Relaxed structures: Y4Rh

In Y4Rh, one Rh atom in 6 was replaced by Co, Pd or Au. All runs used one cell of 30 atoms, in which the atoms and the lattice relaxed.

Y4Rh (I-42d), spin-polarized, relaxed in PBEsol:
{"group": "I-42d", "cell": {"a": 8.485, "c": 7.922}, "sites": [["Rh", "4a", 0, 0, 0], ["Y", "16e", 0.0224, 0.1996, 0.335]]}

Co substituting for Rh in Y4Rh (I-42d), 1 in 6, spin-polarized, relaxed in PBEsol:
{"group": "I-4", "cell": {"a": 8.435, "c": 23.872}, "sites": [["Co", "2d", 0, 0.5, 0.75], ["Rh", "2b", 0, 0, 0.5], ["Rh", "4e", 0, 0, 0.1658], ["Rh", "4f", 0, 0.5, 0.084], ["Y", "8g", 0.0184, 0.1985, 0.3876], ["Y", "8g", 0.0186, 0.2072, 0.7228], ["Y", "8g", 0.0187, 0.1989, 0.0554], ["Y", "8g", 0.0188, 0.303, 0.861], ["Y", "8g", 0.0189, 0.301, 0.5279], ["Y", "8g", 0.0189, 0.3003, 0.1953]]}

Pd substituting for Rh in Y4Rh (I-42d), 1 in 6, spin-polarized, relaxed in PBEsol:
{"group": "I-4", "cell": {"a": 8.527, "c": 23.57}, "sites": [["Pd", "2d", 0, 0.5, 0.75], ["Rh", "2b", 0, 0, 0.5], ["Rh", "4e", 0, 0, 0.1676], ["Rh", "4f", 0, 0.5, 0.0829], ["Y", "8g", 0.027, 0.2998, 0.1951], ["Y", "8g", 0.0273, 0.2996, 0.5288], ["Y", "8g", 0.0274, 0.201, 0.0544], ["Y", "8g", 0.0275, 0.2004, 0.3884], ["Y", "8g", 0.0278, 0.2975, 0.8628], ["Y", "8g", 0.028, 0.1956, 0.7205]]}
